Relaxed structures: Sr5Ca

In Sr5Ca, one Ca atom in 4 was replaced by Ti, Zr or Ba. All runs used one cell of 24 atoms, in which the atoms and the lattice relaxed.

Sr5Ca (Pmmn), relaxed in r2SCAN:
{"group": "Pmmn", "origin": 2, "cell": {"a": 6.138, "b": 12.376, "c": 8.654}, "sites": [["Ca", "2a", 0.25, 0.25, 0.623], ["Sr", "2a", 0.25, 0.25, 0.1248], ["Sr", "4e", 0.25, 0.5837, 0.6225], ["Sr", "4e", 0.25, 0.5867, 0.1289]]}

Sr5Ca (Pmmn), relaxed in PBEsol:
{"group": "Pmmn", "origin": 2, "cell": {"a": 5.825, "b": 12.455, "c": 8.171}, "sites": [["Ca", "2a", 0.25, 0.25, 0.6198], ["Sr", "2a", 0.25, 0.25, 0.1251], ["Sr", "4e", 0.25, 0.5835, 0.6228], ["Sr", "4e", 0.25, 0.5856, 0.1297]]}

Sr5Ca (Pmmn), relaxed in HSE06:
{"group": "Pmmn", "origin": 2, "cell": {"a": 6.063, "b": 12.686, "c": 8.61}, "sites": [["Ca", "2a", 0.25, 0.25, 0.6223], ["Sr", "2a", 0.25, 0.25, 0.1248], ["Sr", "4e", 0.25, 0.5838, 0.6227], ["Sr", "4e", 0.25, 0.5864, 0.129]]}

Ti substituting for Ca in Sr5Ca (Pmmn), 1 in 4, spin-polarized, relaxed in r2SCAN:
{"group": "Amm2", "cell": {"a": 12.573, "b": 11.834, "c": 17.005}, "sites": [["Ca", "2b", 0.5, 0, 0.4375], ["Ca", "4d", 0, 0.2469, 0.0606], ["Sr", "2b", 0.5, 0, 0.1875], ["Sr", "2b", 0.5, 0, 0.6856], ["Sr", "4c", 0.1646, 0, 0.6814], ["Sr", "4c", 0.1648, 0, 0.19], ["Sr", "4c", 0.1697, 0, 0.4384], ["Sr", "4c", 0.1725, 0, 0.9396], ["Sr", "4d", 0, 0.2458, 0.814], ["Sr", "8f", 0.3384, 0.2394, 0.0585], ["Sr", "8f", 0.3407, 0.2375, 0.8171], ["Ti", "2b", 0.5, 0, 0.9387]]}

Ti substituting for Ca in Sr5Ca (Pmmn), 1 in 4, spin-polarized, relaxed in PBEsol:
{"group": "Amm2", "cell": {"a": 12.214, "b": 11.571, "c": 16.46}, "sites": [["Ca", "2b", 0.5, 0, 0.4388], ["Ca", "4d", 0, 0.2465, 0.0602], ["Sr", "2b", 0.5, 0, 0.1848], ["Sr", "2b", 0.5, 0, 0.6897], ["Sr", "4c", 0.1647, 0, 0.1893], ["Sr", "4c", 0.1649, 0, 0.6814], ["Sr", "4c", 0.168, 0, 0.4383], ["Sr", "4c", 0.1744, 0, 0.9389], ["Sr", "4d", 0, 0.2459, 0.8133], ["Sr", "8f", 0.3387, 0.24, 0.0585], ["Sr", "8f", 0.3406, 0.2385, 0.8178], ["Ti", "2b", 0.5, 0, 0.939]]}

Zr substituting for Ca in Sr5Ca (Pmmn), 1 in 4, spin-polarized, relaxed in r2SCAN:
{"group": "Amm2", "cell": {"a": 12.571, "b": 11.847, "c": 16.949}, "sites": [["Ca", "2b", 0.5, 0, 0.4377], ["Ca", "4d", 0, 0.2468, 0.0604], ["Sr", "2b", 0.5, 0, 0.1835], ["Sr", "2b", 0.5, 0, 0.6903], ["Sr", "4c", 0.1644, 0, 0.6813], ["Sr", "4c", 0.1645, 0, 0.1899], ["Sr", "4c", 0.1687, 0, 0.4383], ["Sr", "4c", 0.1748, 0, 0.9395], ["Sr", "4d", 0, 0.2456, 0.814], ["Sr", "8f", 0.3389, 0.2397, 0.0582], ["Sr", "8f", 0.3411, 0.2378, 0.8175], ["Zr", "2b", 0.5, 0, 0.939]]}

Zr substituting for Ca in Sr5Ca (Pmmn), 1 in 4, spin-polarized, relaxed in PBEsol:
{"group": "Amm2", "cell": {"a": 12.201, "b": 11.61, "c": 16.437}, "sites": [["Ca", "2b", 0.5, 0, 0.439], ["Ca", "4d", 0, 0.2468, 0.0602], ["Sr", "2b", 0.5, 0, 0.1829], ["Sr", "2b", 0.5, 0, 0.692], ["Sr", "4c", 0.1648, 0, 0.189], ["Sr", "4c", 0.165, 0, 0.6816], ["Sr", "4c", 0.1673, 0, 0.4383], ["Sr", "4c", 0.1755, 0, 0.9387], ["Sr", "4d", 0, 0.2461, 0.8133], ["Sr", "8f", 0.3386, 0.2406, 0.0582], ["Sr", "8f", 0.3406, 0.2395, 0.818], ["Zr", "2b", 0.5, 0, 0.9387]]}

Ba substituting for Ca in Sr5Ca (Pmmn), 1 in 4, relaxed in r2SCAN:
{"group": "Amm2", "cell": {"a": 12.413, "b": 12.432, "c": 17.284}, "sites": [["Ba", "2b", 0.5, 0, 0.9365], ["Ca", "2b", 0.5, 0, 0.4376], ["Ca", "4d", 0, 0.2486, 0.5635], ["Sr", "2b", 0.5, 0, 0.1874], ["Sr", "2b", 0.5, 0, 0.6837], ["Sr", "4c", 0.1618, 0, 0.9396], ["Sr", "4c", 0.163, 0, 0.1841], ["Sr", "4c", 0.1632, 0, 0.6886], ["Sr", "4c", 0.1651, 0, 0.4398], ["Sr", "4d", 0, 0.2487, 0.3134], ["Sr", "8f", 0.3303, 0.245, 0.5618], ["Sr", "8f", 0.3335, 0.2436, 0.3124]]}

Ba substituting for Ca in Sr5Ca (Pmmn), 1 in 4, relaxed in PBEsol:
{"group": "Amm2", "cell": {"a": 12.417, "b": 11.637, "c": 16.748}, "sites": [["Ba", "2b", 0.5, 0, 0.9373], ["Ca", "2b", 0.5, 0, 0.4385], ["Ca", "4d", 0, 0.2497, 0.5626], ["Sr", "2b", 0.5, 0, 0.1874], ["Sr", "2b", 0.5, 0, 0.6855], ["Sr", "4c", 0.1628, 0, 0.9389], ["Sr", "4c", 0.1634, 0, 0.1844], ["Sr", "4c", 0.1638, 0, 0.6878], ["Sr", "4c", 0.1646, 0, 0.4392], ["Sr", "4d", 0, 0.2495, 0.3125], ["Sr", "8f", 0.3313, 0.2458, 0.562], ["Sr", "8f", 0.3338, 0.2449, 0.3131]]}

Ba substituting for Ca in Sr5Ca (Pmmn), 1 in 4, relaxed in HSE06:
{"group": "Amm2", "cell": {"a": 12.856, "b": 12.085, "c": 17.307}, "sites": [["Ba", "2b", 0.5, 0, 0.9374], ["Ca", "2b", 0.5, 0, 0.4386], ["Ca", "4d", 0, 0.2483, 0.5628], ["Sr", "2b", 0.5, 0, 0.1886], ["Sr", "2b", 0.5, 0, 0.6834], ["Sr", "4c", 0.1608, 0, 0.9393], ["Sr", "4c", 0.1624, 0, 0.6876], ["Sr", "4c", 0.1627, 0, 0.1839], ["Sr", "4c", 0.1646, 0, 0.4401], ["Sr", "4d", 0, 0.2484, 0.3131], ["Sr", "8f", 0.3308, 0.2448, 0.5619], ["Sr", "8f", 0.3335, 0.2436, 0.3127]]}
